Ti2TaRuO8 (Immm)

Ti2TaRuO8 was built from TiRuO4 (Cmmm; itself made from RuO2 by substitution) by replacing 50% of the Ru by Ta in an ordered pattern.

VASP relaxed the cell in PBEsol, with PBE PAW potentials (O, Ti_sv, Ru_pv, Ta_pv), a 520 eV cutoff, Gaussian smearing of 0.1 eV. A copy was also relaxed with the machine-learned potential MACE-MPA-0.

Computing times, on virtual CPUs of a shared server
Method | k-points | One run
PBEsol (VASP) | 7×7×7 | 2.9 min on 12 CPUs
MACE-MPA-0 | n/a | under 1 s on 1 CPU
One run is the wall time to compute the 12-atom cell from scratch, at fixed geometry with those k-points, plus any analysis of its bands, orbitals and charges, which differs between methods.

A machine-learned potential finds that this structure, once disturbed, distorts and gains at least 9 meV per atom. The density of states is a broadened average over interpolated bands, and can be 20% or more from the value at the Fermi level itself. The orbitals' densities at the program's own Fermi level add up to more than the PBEsol density of states. Two such values in three are over 10% too low, and some by half. PBEsol often misses the gap of magnetic compounds like this one. The spins were started parallel, and another order may lie lower.

The crystal is orthorhombic (Immm). Its primitive cell in fractional coordinates:
a, b, c = 5.526, 5.526, 5.526 Å; α, β, γ = 74.51°, 72.61°, 115.73°
O 0.7543 0.5492 0.2051
O 0.2457 0.0406 0.2051
O 0.7543 0.9594 0.7949
O 0.2457 0.4508 0.7949
O 0.1963 0.5 0.3037
O 0.6955 0 0.3045
O 0.8037 0.5 0.6963
O 0.3045 0 0.6955
Ti 0.7535 0.2535 0.5
Ti 0.2465 0.7465 0.5
Ta 0 0 0
Ru 0.5 0.5 0

Property | PBEsol | MACE-MPA-0
Formation energy (eV/atom) | −2.593 | −2.638
Spin moment per atom (μB) | 0.06 | n/a
Volume per atom (Å³) | 10.73 | 11.16
Bulk modulus (GPa) | n/a | 208
Density of states within 0.4 eV of E_F (states/eV per atom) | 0.31 | n/a

It has no band gap in PBEsol, and the states at the Fermi level are mainly Ru d.

At 0 K, MACE-MPA-0 finds no imaginary vibration at the zone centre.